Relaxed structures: MgZrRuRh

In MgZrRuRh, one Mg atom in 8 was replaced by Li, Cu or Sn. All runs used one cell of 32 atoms, in which the atoms and the lattice relaxed.

MgZrRuRh (P4mm), relaxed in PBEsol:
{"group": "P4mm", "cell": {"a": 3.199, "c": 6.216}, "sites": [["Mg", "1a", 0, 0, 0.9993], ["Rh", "1b", 0.5, 0.5, 0.7513], ["Ru", "1b", 0.5, 0.5, 0.2523], ["Zr", "1a", 0, 0, 0.4928]]}

MgZrRuRh (P4mm), relaxed in HSEsol:
{"group": "P4mm", "cell": {"a": 3.184, "c": 6.187}, "sites": [["Mg", "1a", 0, 0, 0.9999], ["Rh", "1b", 0.5, 0.5, 0.751], ["Ru", "1b", 0.5, 0.5, 0.2522], ["Zr", "1a", 0, 0, 0.4926]]}

MgZrRuRh (P4mm), relaxed in HSE06:
{"group": "P4mm", "cell": {"a": 3.207, "c": 6.236}, "sites": [["Mg", "1a", 0, 0, 0.0001], ["Rh", "1b", 0.5, 0.5, 0.7509], ["Ru", "1b", 0.5, 0.5, 0.2524], ["Zr", "1a", 0, 0, 0.4924]]}

Li substituting for Mg in MgZrRuRh (P4mm), 1 in 8, relaxed in r2SCAN:
{"group": "I4mm", "cell": {"a": 9.094, "c": 12.432}, "sites": [["Li", "2a", 0, 0, 0.9999], ["Mg", "2a", 0, 0, 0.4998], ["Mg", "4b", 0, 0.5, 0.4995], ["Mg", "8c", 0.2497, 0.2497, 0.9995], ["Rh", "8d", 0, 0.249, 0.3763], ["Rh", "8d", 0, 0.2498, 0.8776], ["Ru", "8d", 0, 0.249, 0.6256], ["Ru", "8d", 0, 0.2497, 0.1242], ["Zr", "2a", 0, 0, 0.2428], ["Zr", "2a", 0, 0, 0.7503], ["Zr", "4b", 0, 0.5, 0.2462], ["Zr", "8c", 0.25, 0.25, 0.7464]]}

Li substituting for Mg in MgZrRuRh (P4mm), 1 in 8, relaxed in PBEsol:
{"group": "I4mm", "cell": {"a": 9.04, "c": 12.353}, "sites": [["Li", "2a", 0, 0, 0.9998], ["Mg", "2a", 0, 0, 0.4997], ["Mg", "4b", 0, 0.5, 0.4994], ["Mg", "8c", 0.2495, 0.2495, 0.9995], ["Rh", "8d", 0, 0.2491, 0.3758], ["Rh", "8d", 0, 0.2493, 0.8772], ["Ru", "8d", 0, 0.2491, 0.6261], ["Ru", "8d", 0, 0.2494, 0.1246], ["Zr", "2a", 0, 0, 0.2429], ["Zr", "2a", 0, 0, 0.7504], ["Zr", "4b", 0, 0.5, 0.2463], ["Zr", "8c", 0.25, 0.25, 0.7465]]}

Li substituting for Mg in MgZrRuRh (P4mm), 1 in 8, relaxed in HSEsol:
{"group": "I4mm", "cell": {"a": 8.995, "c": 12.306}, "sites": [["Li", "2a", 0, 0, 0.0004], ["Mg", "2a", 0, 0, 0.5], ["Mg", "4b", 0, 0.5, 0.4996], ["Mg", "8c", 0.2493, 0.2493, 0.9997], ["Rh", "8d", 0, 0.2491, 0.3756], ["Rh", "8d", 0, 0.2499, 0.8766], ["Ru", "8d", 0, 0.2491, 0.6261], ["Ru", "8d", 0, 0.2499, 0.125], ["Zr", "2a", 0, 0, 0.2427], ["Zr", "2a", 0, 0, 0.7502], ["Zr", "4b", 0, 0.5, 0.2462], ["Zr", "8c", 0.25, 0.25, 0.7464]]}

Li substituting for Mg in MgZrRuRh (P4mm), 1 in 8, relaxed in HSE06:
{"group": "I4mm", "cell": {"a": 9.063, "c": 12.407}, "sites": [["Li", "2a", 0, 0, 0.0005], ["Mg", "2a", 0, 0, 0.5001], ["Mg", "4b", 0, 0.5, 0.4998], ["Mg", "8c", 0.2493, 0.2493, 0.9998], ["Rh", "8d", 0, 0.2491, 0.3756], ["Rh", "8d", 0, 0.2501, 0.8765], ["Ru", "8d", 0, 0.2491, 0.6262], ["Ru", "8d", 0, 0.25, 0.1251], ["Zr", "2a", 0, 0, 0.2427], ["Zr", "2a", 0, 0, 0.75], ["Zr", "4b", 0, 0.5, 0.246], ["Zr", "8c", 0.25, 0.25, 0.7463]]}

Cu substituting for Mg in MgZrRuRh (P4mm), 1 in 8, relaxed in r2SCAN:
{"group": "I4mm", "cell": {"a": 9.096, "c": 12.387}, "sites": [["Cu", "2a", 0, 0, 0.0009], ["Mg", "2a", 0, 0, 0.5009], ["Mg", "4b", 0, 0.5, 0.4995], ["Mg", "8c", 0.2486, 0.2486, 0.4992], ["Rh", "8d", 0, 0.2485, 0.88], ["Rh", "8d", 0, 0.2491, 0.3754], ["Ru", "8d", 0, 0.2476, 0.1209], ["Ru", "8d", 0, 0.2496, 0.6267], ["Zr", "2a", 0, 0, 0.2413], ["Zr", "2a", 0, 0, 0.754], ["Zr", "4b", 0, 0.5, 0.2464], ["Zr", "8c", 0.2498, 0.2498, 0.2462]]}

Cu substituting for Mg in MgZrRuRh (P4mm), 1 in 8, relaxed in PBEsol:
{"group": "I4mm", "cell": {"a": 9.043, "c": 12.308}, "sites": [["Cu", "2a", 0, 0, 0.0009], ["Mg", "2a", 0, 0, 0.5007], ["Mg", "4b", 0, 0.5, 0.4994], ["Mg", "8c", 0.2487, 0.2487, 0.4992], ["Rh", "8d", 0, 0.248, 0.8796], ["Rh", "8d", 0, 0.2493, 0.3748], ["Ru", "8d", 0, 0.2472, 0.1214], ["Ru", "8d", 0, 0.2498, 0.6272], ["Zr", "2a", 0, 0, 0.2415], ["Zr", "2a", 0, 0, 0.754], ["Zr", "4b", 0, 0.5, 0.2464], ["Zr", "8c", 0.2499, 0.2499, 0.2463]]}

Cu substituting for Mg in MgZrRuRh (P4mm), 1 in 8, relaxed in HSEsol:
{"group": "I4mm", "cell": {"a": 8.999, "c": 12.26}, "sites": [["Cu", "2a", 0, 0, 0.0008], ["Mg", "2a", 0, 0, 0.5009], ["Mg", "4b", 0, 0.5, 0.4997], ["Mg", "8c", 0.2493, 0.2493, 0.4995], ["Rh", "8d", 0, 0.2488, 0.3749], ["Rh", "8d", 0, 0.2493, 0.8787], ["Ru", "8d", 0, 0.2486, 0.1223], ["Ru", "8d", 0, 0.2494, 0.627], ["Zr", "2a", 0, 0, 0.2409], ["Zr", "2a", 0, 0, 0.7539], ["Zr", "4b", 0, 0.5, 0.2464], ["Zr", "8c", 0.2499, 0.2499, 0.2462]]}

Cu substituting for Mg in MgZrRuRh (P4mm), 1 in 8, relaxed in HSE06:
{"group": "I4mm", "cell": {"a": 9.068, "c": 12.364}, "sites": [["Cu", "2a", 0, 0, 0.0009], ["Mg", "2a", 0, 0, 0.501], ["Mg", "4b", 0, 0.5, 0.4998], ["Mg", "8c", 0.2495, 0.2495, 0.4995], ["Rh", "8d", 0, 0.2487, 0.375], ["Rh", "8d", 0, 0.2498, 0.8783], ["Ru", "8d", 0, 0.249, 0.1227], ["Ru", "8d", 0, 0.2493, 0.627], ["Zr", "2a", 0, 0, 0.2409], ["Zr", "2a", 0, 0, 0.7535], ["Zr", "4b", 0, 0.5, 0.2463], ["Zr", "8c", 0.2498, 0.2498, 0.2461]]}

Sn substituting for Mg in MgZrRuRh (P4mm), 1 in 8, relaxed in r2SCAN:
{"group": "I4mm", "cell": {"a": 9.112, "c": 12.561}, "sites": [["Mg", "2a", 0, 0, 0.5001], ["Mg", "4b", 0, 0.5, 0.4999], ["Mg", "8c", 0.2472, 0.2472, 0.4997], ["Rh", "8d", 0, 0.2484, 0.8764], ["Rh", "8d", 0, 0.2508, 0.3753], ["Ru", "8d", 0, 0.2483, 0.1248], ["Ru", "8d", 0, 0.2512, 0.6264], ["Sn", "2a", 0, 0, 0.0009], ["Zr", "2a", 0, 0, 0.2487], ["Zr", "2a", 0, 0, 0.7445], ["Zr", "4b", 0, 0.5, 0.2467], ["Zr", "8c", 0.2499, 0.2499, 0.7461]]}

Sn substituting for Mg in MgZrRuRh (P4mm), 1 in 8, relaxed in PBEsol:
{"group": "I4mm", "cell": {"a": 9.06, "c": 12.482}, "sites": [["Mg", "2a", 0, 0, 0.5], ["Mg", "4b", 0, 0.5, 0.4998], ["Mg", "8c", 0.2472, 0.2472, 0.4996], ["Rh", "8d", 0, 0.2484, 0.876], ["Rh", "8d", 0, 0.2509, 0.3748], ["Ru", "8d", 0, 0.2483, 0.1253], ["Ru", "8d", 0, 0.2513, 0.627], ["Sn", "2a", 0, 0, 0.0008], ["Zr", "2a", 0, 0, 0.2489], ["Zr", "2a", 0, 0, 0.7444], ["Zr", "4b", 0, 0.5, 0.2468], ["Zr", "8c", 0.2499, 0.2499, 0.7462]]}

Sn substituting for Mg in MgZrRuRh (P4mm), 1 in 8, relaxed in HSEsol:
{"group": "I4mm", "cell": {"a": 9.013, "c": 12.431}, "sites": [["Mg", "2a", 0, 0, 0.5003], ["Mg", "4b", 0, 0.5, 0.0001], ["Mg", "8c", 0.2471, 0.2471, 0.4999], ["Rh", "8d", 0, 0.248, 0.876], ["Rh", "8d", 0, 0.2508, 0.3747], ["Ru", "8d", 0, 0.248, 0.1252], ["Ru", "8d", 0, 0.2511, 0.6268], ["Sn", "2a", 0, 0, 0.0011], ["Zr", "2a", 0, 0, 0.2487], ["Zr", "2a", 0, 0, 0.7445], ["Zr", "4b", 0, 0.5, 0.2467], ["Zr", "8c", 0.2499, 0.2499, 0.7461]]}

Sn substituting for Mg in MgZrRuRh (P4mm), 1 in 8, relaxed in HSE06:
{"group": "I4mm", "cell": {"a": 9.079, "c": 12.531}, "sites": [["Mg", "2a", 0, 0, 0.5004], ["Mg", "4b", 0, 0.5, 0.0002], ["Mg", "8c", 0.2471, 0.2471, 0.5], ["Rh", "8d", 0, 0.248, 0.8759], ["Rh", "8d", 0, 0.2508, 0.3747], ["Ru", "8d", 0, 0.2479, 0.1252], ["Ru", "8d", 0, 0.2511, 0.6269], ["Sn", "2a", 0, 0, 0.0012], ["Zr", "2a", 0, 0, 0.2486], ["Zr", "2a", 0, 0, 0.7444], ["Zr", "4b", 0, 0.5, 0.2466], ["Zr", "8c", 0.2499, 0.2499, 0.746]]}
